Relaxed structures: Nb10Ge7

One point defect at a time was put into Nb10Ge7: Ge vacancy (6-fold site); Nb vacancy (site 2 of 3). The perfect cell has 34 atoms. Its lattice was held, and the atoms relaxed.

A neutral Ge vacancy (6-fold site) in Nb10Ge7 (P-31m), 34-atom cell, relaxed in r2SCAN:
{"group": "P-31m", "cell": {"a": 7.807, "c": 10.78}, "sites": [["Ge", "1b", 0, 0, 0.5], ["Ge", "6k", 0, 0.389, 0.3724], ["Ge", "6k", 0, 0.393, 0.8785], ["Nb", "2c", "1/3", "2/3", 0], ["Nb", "2d", "1/3", "2/3", 0.5], ["Nb", "4h", "1/3", "2/3", 0.249], ["Nb", "6k", 0, 0.2475, 0.1243], ["Nb", "6k", 0, 0.2632, 0.6368]]}

A neutral Ge vacancy (6-fold site) in Nb10Ge7 (P-31m), 34-atom cell, relaxed in PBEsol:
{"group": "P-31m", "cell": {"a": 7.754, "c": 10.706}, "sites": [["Ge", "1b", 0, 0, 0.5], ["Ge", "6k", 0, 0.3887, 0.3727], ["Ge", "6k", 0, 0.3936, 0.8784], ["Nb", "2c", "1/3", "2/3", 0], ["Nb", "2d", "1/3", "2/3", 0.5], ["Nb", "4h", "1/3", "2/3", 0.2491], ["Nb", "6k", 0, 0.2463, 0.1239], ["Nb", "6k", 0, 0.2637, 0.6366]]}

A neutral Ge vacancy (6-fold site) in Nb10Ge7 (P-31m), 34-atom cell, relaxed in r2SCAN+SOC:
{"group": "P-31m", "cell": {"a": 7.807, "c": 10.78}, "sites": [["Ge", "1b", 0, 0, 0.5], ["Ge", "6k", 0, 0.389, 0.3724], ["Ge", "6k", 0, 0.3925, 0.8784], ["Nb", "2c", "1/3", "2/3", 0], ["Nb", "2d", "1/3", "2/3", 0.5], ["Nb", "4h", "1/3", "2/3", 0.249], ["Nb", "6k", 0, 0.2486, 0.1241], ["Nb", "6k", 0, 0.2631, 0.6367]]}

A neutral Nb vacancy (site 2 of 3) in Nb10Ge7 (P-31m), 34-atom cell, relaxed in r2SCAN:
{"group": "P312", "cell": {"a": 7.807, "c": 10.78}, "sites": [["Ge", "2g", 0, 0, 0.253], ["Ge", "6l", 0.0023, 0.3952, 0.6297], ["Ge", "6l", 0.0089, 0.3977, 0.1178], ["Nb", "1d", "1/3", "2/3", 0.5], ["Nb", "1e", "2/3", "1/3", 0], ["Nb", "1f", "2/3", "1/3", 0.5], ["Nb", "2h", "1/3", "2/3", 0.2394], ["Nb", "2i", "2/3", "1/3", 0.2489], ["Nb", "6l", 0.2616, 0.0027, 0.3908], ["Nb", "6l", 0.2639, 0.0024, 0.8797]]}

A neutral Nb vacancy (site 2 of 3) in Nb10Ge7 (P-31m), 34-atom cell, relaxed in PBEsol:
{"group": "P312", "cell": {"a": 7.754, "c": 10.706}, "sites": [["Ge", "2g", 0, 0, 0.2532], ["Ge", "6l", 0.0023, 0.3942, 0.6299], ["Ge", "6l", 0.009, 0.3978, 0.1186], ["Nb", "1d", "1/3", "2/3", 0.5], ["Nb", "1e", "2/3", "1/3", 0], ["Nb", "1f", "2/3", "1/3", 0.5], ["Nb", "2h", "1/3", "2/3", 0.2398], ["Nb", "2i", "2/3", "1/3", 0.2489], ["Nb", "6l", 0.2629, 0.0026, 0.3898], ["Nb", "6l", 0.2637, 0.0031, 0.8803]]}

A neutral Nb vacancy (site 2 of 3) in Nb10Ge7 (P-31m), 34-atom cell, relaxed in r2SCAN+SOC:
{"group": "P312", "cell": {"a": 7.807, "c": 10.78}, "sites": [["Ge", "2g", 0, 0, 0.2529], ["Ge", "6l", 0.0023, 0.3951, 0.6296], ["Ge", "6l", 0.0088, 0.3976, 0.1179], ["Nb", "1d", "1/3", "2/3", 0.5], ["Nb", "1e", "2/3", "1/3", 0], ["Nb", "1f", "2/3", "1/3", 0.5], ["Nb", "2h", "1/3", "2/3", 0.2394], ["Nb", "2i", "2/3", "1/3", 0.2489], ["Nb", "6l", 0.2617, 0.0026, 0.3906], ["Nb", "6l", 0.264, 0.0024, 0.8797]]}
